Mg2CrNi5B2 (P4/mbm)

The starting structure is that of Mg2CrIr5B2 (P4/mbm), with Ir replaced by Ni.

Method
VASP relaxed the atoms and the lattice in PBE, with PBE PAW potentials (B, Mg, Cr_pv, Ni_pv), a 520 eV cutoff, Gaussian smearing of 0.1 eV and 3×3×9 k-points along the computed cell's own vectors. The spins are collinear and spin–orbit coupling is left out, so no moment has an orbital part. An atom's moment is the part within a sphere round it, so the atoms' moments needn't add up to the cell's. In a test, such moments on V to Ni lay typically 0.2 to 0.4 μB from measured ordered moments. In a test, a search of spin orders like the one below ended with antiparallel spins for three in four known antiferromagnets, and with parallel ones for seven in eight ferromagnets.

Computing times, on virtual CPUs of a shared Intel Xeon server
Method | k-points | Work | Runs | Total CPU time
PBE (VASP) | 3×3×9 | 1 cell of 20 atoms, relaxed | 4 | 62 min
A total includes any relaxation, mostly from another method's geometry, and further runs for band edges, spin states, other properties or references, whose cells and meshes can differ.

A machine-learned potential finds that the relaxed structure, once disturbed, distorts and gains about 10 meV per atom or more. The PBE formation energy is against the pure elements, each relaxed by the same method, and has no fitted corrections. In a test on known compounds, such values lay typically 0.05 eV per atom from measured enthalpies, and over 0.18 in one case of ten. It doesn't show whether the crystal is stable against other compounds.

Structure
The crystal is tetragonal (P4/mbm). Its 20-atom cell in POSCAR format:
Mg2CrNi5B2
1.0
8.7424 0 0
0 8.7424 0
0 0 2.9304
B Mg Cr Ni
4 4 2 10
Direct
0.6192 0.1192 0
0.3808 0.8808 0
0.1192 0.3808 0
0.8808 0.6192 0
0.8217 0.3217 0
0.1783 0.6783 0
0.3217 0.1783 0
0.6783 0.8217 0
0.5 0.5 0
0 0 0
0.5 0 0.5
0 0.5 0.5
0.7246 0.5678 0.5
0.2754 0.4322 0.5
0.2246 0.9322 0.5
0.7754 0.0678 0.5
0.4322 0.7246 0.5
0.5678 0.2754 0.5
0.0678 0.2246 0.5
0.9322 0.7754 0.5

Spin moments in μB, in the same order of atoms:
PBE: 0.01 0.01 0.01 0.01 −0.01 −0.01 −0.01 −0.01 2.73 2.73 0.09 0.09 0.24 0.24 0.24 0.24 0.24 0.24 0.24 0.24

Results
Property | Method and value
Net spin moment of the 20-atom cell | PBE gives 7.78 μB
Formation energy | PBE gives −0.200 eV/atom
Volume | PBE gives 11.20 Å³ per atom

In PBE the state given has parallel spins, and no gap or one of under 0.1 eV. Its spins started with sizes of 3 μB on Cr and 1.5 μB on Ni. The crystal was first relaxed from a start with parallel spins, and one other pattern of signs was then tried at that geometry. The first state is the one given. The other had antiparallel spins that cancel, and lay 29 meV per atom of Cr above it. An order that wasn't tried may lie lower. The relaxation kept the symmetry of the atoms and their starting spins. Any distortions of under 0.02 Å were then averaged out.